Crystal record: Sn2BiSbTe5 (Cm)

The starting structure is that of Ge2Sb2Te5 (Cm), with Ge replaced by Sn and half of the Sb replaced by Bi in one ordered arrangement.

How was it computed?
We optimised the atoms and lattice with plane-wave r2SCAN in VASP, keeping the symmetry. For comparison we relaxed it with PBEsol (VASP) and the machine-learned potential PET-OMat-S.

Computing times, on virtual CPUs of a shared Intel Xeon server
Method | k-points | One run
r2SCAN (VASP) | 5×5×4 | 3.4 min on 4 CPUs
PBEsol (VASP) | 5×5×4 | 4.7 min on 1 CPU
rSCAN (VASP) | 5×5×4 | 5.4 min on 1 CPU
TM (VASP) | 5×5×4 | 6.2 min on 2 CPUs
HSE06 (VASP) | 3×3×2 | 3.6 min on 16 CPUs
PET-OMat-S | n/a | under 1 s on 1 CPU
One run is the wall time to compute the 9-atom cell from scratch, at fixed geometry with those k-points, plus any analysis of its bands, orbitals and charges, which differs between methods.

Where are the atoms?
{"space_group": "Cm (No. 8)", "abc_angstrom": [14.098, 6.296, 9.98], "angles": [90, 134.85, 90], "sites": [["Sn", "2a", 0.5088, 0, 0.0244], ["Sn", "2a", 0.2789, 0, 0.1877], ["Sb", "2a", 0.1155, 0, 0.4301], ["Te", "2a", 0.3885, 0, 0.5831], ["Te", "2a", 0.2011, 0, 0.7887], ["Te", "2a", 0.9964, 0, 0.9923], ["Te", "2a", 0.8016, 0, 0.1988], ["Te", "2a", 0.6057, 0, 0.4037], ["Bi", "2a", 0.9036, 0, 0.5912]]}

Sn has 6 Te at 2.95 to 3.44 Å; Bi has 6 Te at 3.08 to 3.22 Å; Sb has 6 Te at 2.86 to 3.40 Å.

What is known of its stability?
At 0 K, PBEsol finds a vibration that is very soft or unstable.

What does the calculation predict?
Formation energy (eV/atom): r2SCAN gives −0.188, PBEsol gives −0.174, PET-OMat-S gives −0.196
Volume per atom (Å³): r2SCAN gives 34.89, PBEsol gives 33.00, PET-OMat-S gives 35.69
Highest TO phonon at Γ (cm⁻¹): PBEsol gives 126, PET-OMat-S gives 134

It has no band gap in r2SCAN.